Crystal record: Si3C2Ge (P3m1)

The starting structure is that of SiC (F-43m), with 1/3 of the C replaced by Ge in one ordered arrangement.

Method
The geometry is from PBE (VASP, 520 eV cutoff) under symmetry constraints. Values from the machine-learned potential PET-MAD-S 1.6 follow a separate relaxation.

Computing times, on virtual CPUs of a shared Intel Xeon (Granite Rapids) server
Method | k-points | One run
PBE (VASP) | 13×13×4 | not given
r2SCAN (GPAW) | 13×13×4 | 2.7 min on 2 CPUs
PET-MAD-S 1.6 | n/a | under 1 s on 1 CPU
One run is the wall time to compute the 6-atom cell from scratch, at fixed geometry with those k-points, plus any analysis of its bands, orbitals and charges, which differs between methods.

A machine-learned potential finds that this structure, once disturbed, distorts and gains at least 141 meV per atom. The density of states is a broadened average over interpolated bands, and can be 20% or more from the value at the Fermi level itself. The formation energy's elemental references include diamond-cubic C. The k-mesh alone can make changes of about 3% in the density of states, so its trend here is hardly resolved.

Structure
The crystal is trigonal (P3m1). Its primitive cell in extended XYZ format, in Å:
6
Lattice="3.2102 0 0 -1.6051 2.7801 0 0 0 8.8266" pbc="T T T"
C 0 0 0.213
C 0 1.853 2.715
Si 0 0 7.144
Si 1.605 0.927 3.277
Si 0 1.853 0.794
Ge 1.605 0.927 5.716

Properties
Property | Method and value
Formation energy (eV/atom) | PBE gives 0.205, PET-MAD-S 1.6 gives 0.168
Volume per atom (Å³) | PBE gives 13.13, PET-MAD-S 1.6 gives 13.12
Bulk modulus (GPa) | PET-MAD-S 1.6 gives 148
Density of states at E_F (states/eV per atom) | PBE gives 0.25

It has no band gap in PBE, and the states at the Fermi level are mainly Si p and Ge p.

Stability
At 0 K, PET-MAD-S 1.6 finds no imaginary vibration in a supercell of 24 atoms. In PBE it is unstable against its elements.